Relaxed structures: In3GaSb4

In In3GaSb4, a fraction x of the Ga atoms was replaced by Al. Every composition used one cell of 16 atoms with 2 of these sites, and the atoms and the lattice relaxed.

In3GaSb4 (Fmm2), relaxed in r2SCAN (VASP):
{"group": "Fmm2", "cell": {"a": 9.126, "b": 9.132, "c": 12.871}, "sites": [["Ga", "4a", 0, 0, 0.5002], ["In", "4a", 0, 0, 0.9998], ["In", "8b", 0.25, 0.25, 0.25], ["Sb", "8c", 0, 0.2387, 0.6206], ["Sb", "8d", 0.2384, 0, 0.3794]]}

In3GaSb4 (Fmm2), relaxed in PBEsol (VASP):
{"group": "Fmm2", "cell": {"a": 9.082, "b": 9.092, "c": 12.807}, "sites": [["Ga", "4a", 0, 0, 0.5001], ["In", "4a", 0, 0, 0.9999], ["In", "8b", 0.25, 0.25, 0.25], ["Sb", "8c", 0, 0.2388, 0.6206], ["Sb", "8d", 0.2387, 0, 0.3794]]}

In3GaSb4 (Fmm2), relaxed in PBEsol+D3 (SIESTA):
{"group": "Fmm2", "cell": {"a": 9.073, "b": 9.081, "c": 12.79}, "sites": [["Ga", "4a", 0, 0, 0.5001], ["In", "4a", 0, 0, 0], ["In", "8b", 0.25, 0.25, 0.25], ["Sb", "8c", 0, 0.2391, 0.6207], ["Sb", "8d", 0.239, 0, 0.3792]]}

In6AlGaSb8 (Amm2), relaxed in PBEsol (VASP):
{"group": "Amm2", "cell": {"a": 9.099, "b": 9.087, "c": 12.825}, "sites": [["Al", "2a", 0, 0, 0.4999], ["Ga", "2b", 0.5, 0, 0.0004], ["In", "2a", 0, 0, 0.0001], ["In", "2b", 0.5, 0, 0.4998], ["In", "8f", 0.2506, 0.2498, 0.75], ["Sb", "4c", 0.2402, 0, 0.6208], ["Sb", "4c", 0.2611, 0, 0.1207], ["Sb", "4d", 0, 0.24, 0.3786], ["Sb", "4e", 0.5, 0.2387, 0.8797]]}

In6AlGaSb8 (Amm2), relaxed in PBEsol+D3 (SIESTA):
{"group": "Amm2", "cell": {"a": 9.083, "b": 9.074, "c": 12.803}, "sites": [["Al", "2a", 0, 0, 0.4998], ["Ga", "2b", 0.5, 0, 0.0004], ["In", "2a", 0, 0, 0.0001], ["In", "2b", 0.5, 0, 0.4998], ["In", "8f", 0.2504, 0.2497, 0.75], ["Sb", "4c", 0.24, 0, 0.6207], ["Sb", "4c", 0.2608, 0, 0.121], ["Sb", "4d", 0, 0.2399, 0.3788], ["Sb", "4e", 0.5, 0.239, 0.8794]]}

In3AlSb4 (Fmm2), relaxed in r2SCAN (VASP):
{"group": "Fmm2", "cell": {"a": 9.136, "b": 9.141, "c": 12.895}, "sites": [["Al", "4a", 0, 0, 0.5001], ["In", "4a", 0, 0, 0.9999], ["In", "8b", 0.25, 0.25, 0.25], ["Sb", "8c", 0, 0.2396, 0.6208], ["Sb", "8d", 0.2394, 0, 0.3792]]}

In3AlSb4 (Fmm2), relaxed in PBEsol (VASP):
{"group": "Fmm2", "cell": {"a": 9.094, "b": 9.102, "c": 12.826}, "sites": [["Al", "4a", 0, 0, 0.5001], ["In", "4a", 0, 0, 0.9999], ["In", "8b", 0.25, 0.25, 0.25], ["Sb", "8c", 0, 0.2402, 0.621], ["Sb", "8d", 0.24, 0, 0.379]]}

In3AlSb4 (Fmm2), relaxed in PBEsol+D3 (SIESTA):
{"group": "Fmm2", "cell": {"a": 9.076, "b": 9.083, "c": 12.8}, "sites": [["Al", "4a", 0, 0, 0.5001], ["In", "4a", 0, 0, 0.9999], ["In", "8b", 0.25, 0.25, 0.25], ["Sb", "8c", 0, 0.24, 0.6209], ["Sb", "8d", 0.2398, 0, 0.3791]]}
